Relaxed structures: Cr2InTe4

In Cr2InTe4, one Cr atom in 8 was replaced by Ni or Sn. All runs used one cell of 28 atoms, in which the atoms and the lattice relaxed.

Cr2InTe4 (I41/amd), spin-polarized, relaxed in PBEsol:
{"group": "I4_1/amd", "origin": 2, "cell": {"a": 8.224, "c": 11.62}, "sites": [["Cr", "8d", 0, 0, 0.5], ["In", "4a", 0, 0.25, 0.875], ["Te", "16h", 0, 0.0333, 0.2664]]}

Ni substituting for Cr in Cr2InTe4 (I41/amd), 1 in 8, spin-polarized, relaxed in PBEsol (doubtful):
{"group": "P2/m", "cell": {"a": 8.137, "b": 8.21, "c": 11.595, "beta": 90.66}, "sites": [["Cr", "1b", 0, 0.5, 0], ["Cr", "1c", 0, 0, 0.5], ["Cr", "1e", 0.5, 0.5, 0], ["Cr", "4o", 0.2516, 0.2495, 0.2514], ["In", "2m", 0.2584, 0, 0.8757], ["In", "2n", 0.2422, 0.5, 0.6166], ["Ni", "1g", 0.5, 0, 0.5], ["Te", "2m", 0.031, 0, 0.2658], ["Te", "2m", 0.4687, 0, 0.2736], ["Te", "2n", 0.0344, 0.5, 0.2343], ["Te", "2n", 0.4724, 0.5, 0.2356], ["Te", "4o", 0.2505, 0.2823, 0.0182], ["Te", "4o", 0.2564, 0.2099, 0.484]]}

Ni substituting for Cr in Cr2InTe4 (I41/amd), 1 in 8, spin-polarized, relaxed in r2SCAN:
{"group": "P2/m", "cell": {"a": 8.32, "b": 8.342, "c": 11.735, "beta": 90.21}, "sites": [["Cr", "1b", 0, 0.5, 0], ["Cr", "1c", 0, 0, 0.5], ["Cr", "1e", 0.5, 0.5, 0], ["Cr", "4o", 0.2515, 0.2498, 0.2514], ["In", "2m", 0.2533, 0, 0.8742], ["In", "2n", 0.247, 0.5, 0.6209], ["Ni", "1g", 0.5, 0, 0.5], ["Te", "2m", 0.0293, 0, 0.2638], ["Te", "2m", 0.4721, 0, 0.2684], ["Te", "2n", 0.0301, 0.5, 0.2372], ["Te", "2n", 0.4736, 0.5, 0.2373], ["Te", "4o", 0.2504, 0.2786, 0.015], ["Te", "4o", 0.2538, 0.2176, 0.4872]]}

Sn substituting for Cr in Cr2InTe4 (I41/amd), 1 in 8, spin-polarized, relaxed in PBEsol:
{"group": "P2/m", "cell": {"a": 8.348, "b": 8.258, "c": 11.69, "beta": 90.86}, "sites": [["Cr", "1b", 0, 0.5, 0], ["Cr", "1e", 0.5, 0.5, 0], ["Cr", "1g", 0.5, 0, 0.5], ["Cr", "4o", 0.2566, 0.2517, 0.2461], ["In", "2m", 0.2527, 0, 0.877], ["In", "2n", 0.2454, 0.5, 0.6303], ["Sn", "1c", 0, 0, 0.5], ["Te", "2m", 0.0479, 0, 0.2434], ["Te", "2m", 0.4703, 0, 0.2659], ["Te", "2n", 0.0395, 0.5, 0.2326], ["Te", "2n", 0.4705, 0.5, 0.2298], ["Te", "4o", 0.2524, 0.287, 0.0143], ["Te", "4o", 0.2738, 0.2326, 0.4769]]}

Sn substituting for Cr in Cr2InTe4 (I41/amd), 1 in 8, spin-polarized, relaxed in r2SCAN:
{"group": "P2/m", "cell": {"a": 8.459, "b": 8.42, "c": 11.835, "beta": 90.36}, "sites": [["Cr", "1b", 0, 0.5, 0], ["Cr", "1e", 0.5, 0.5, 0], ["Cr", "1g", 0.5, 0, 0.5], ["Cr", "4o", 0.2537, 0.2519, 0.2462], ["In", "2m", 0.2534, 0, 0.8781], ["In", "2n", 0.2503, 0.5, 0.6294], ["Sn", "1c", 0, 0, 0.5], ["Te", "2m", 0.0394, 0, 0.2425], ["Te", "2m", 0.472, 0, 0.2628], ["Te", "2n", 0.0314, 0.5, 0.2357], ["Te", "2n", 0.472, 0.5, 0.2318], ["Te", "4o", 0.2524, 0.2829, 0.0121], ["Te", "4o", 0.2706, 0.2352, 0.481]]}

Sn substituting for Cr in Cr2InTe4 (I41/amd), 1 in 8, spin-polarized, relaxed in HSE06 (doubtful: this method may have relaxed the cell to another structure than the given one):
{"group": "P2/m", "cell": {"a": 8.488, "b": 8.484, "c": 11.674, "beta": 90.01}, "sites": [["Cr", "1b", 0, 0.5, 0], ["Cr", "1e", 0.5, 0.5, 0], ["Cr", "1g", 0.5, 0, 0.5], ["Cr", "4o", 0.2535, 0.2519, 0.2453], ["In", "2m", 0.2506, 0, 0.8801], ["In", "2n", 0.2555, 0.5, 0.6288], ["Sn", "1c", 0, 0, 0.5], ["Te", "2m", 0.0408, 0, 0.2394], ["Te", "2m", 0.4734, 0, 0.2602], ["Te", "2n", 0.0289, 0.5, 0.2385], ["Te", "2n", 0.4674, 0.5, 0.2338], ["Te", "4o", 0.2516, 0.2842, 0.0104], ["Te", "4o", 0.2716, 0.2333, 0.4822]]}
